Relaxed structures: La2Ni2In

Shear strain was applied to La2Ni2In between [100] and [001]. The strain is the decrease of the right angle between them, in hundredths of a radian. Indices refer to the conventional cell of the ordered crystal (P4/mbm). Only the atoms relaxed in the strained cells.

La2Ni2In (P4/mbm), relaxed in PBE (SIESTA):
{"group": "P4/mbm", "cell": {"a": 7.595, "c": 3.924}, "sites": [["In", "2a", 0, 0, 0], ["La", "4h", 0.1786, 0.6786, 0.5], ["Ni", "4g", 0.1157, 0.3843, 0]]}

La2Ni2In (P4/mbm), +1.12% shear strain between [100] and [001], relaxed in PBEsol (VASP):
{"group": "P2_1/c", "cell": {"a": 3.821, "b": 7.509, "c": 7.509, "beta": 90.64}, "sites": [["In", "2a", 0, 0, 0], ["La", "4e", 0.4994, 0.1752, 0.6752], ["Ni", "4e", 0.0002, 0.1211, 0.3788]]}

La2Ni2In (P4/mbm), +2.25% shear strain between [100] and [001], relaxed in PBEsol (VASP):
{"group": "P2_1/c", "cell": {"a": 3.821, "b": 7.509, "c": 7.509, "beta": 91.29}, "sites": [["In", "2a", 0, 0, 0], ["La", "4e", 0.4988, 0.1752, 0.6751], ["Ni", "4e", 0.0004, 0.121, 0.3787]]}

La2Ni2In (P4/mbm), +3.38% shear strain between [100] and [001], relaxed in PBEsol (VASP):
{"group": "P2_1/c", "cell": {"a": 3.821, "b": 7.509, "c": 7.51, "beta": 91.94}, "sites": [["In", "2a", 0, 0, 0], ["La", "4e", 0.4981, 0.1751, 0.6749], ["Ni", "4e", 0.0006, 0.1209, 0.3784]]}

La2Ni2In (P4/mbm), +3.38% shear strain between [100] and [001], relaxed in r2SCAN (our DFT code):
{"group": "P2_1/c", "cell": {"a": 3.876, "b": 7.624, "c": 7.626, "beta": 91.94}, "sites": [["In", "2a", 0, 0, 0], ["La", "4e", 0.4979, 0.1777, 0.6775], ["Ni", "4e", 0.0004, 0.1173, 0.3824]]}
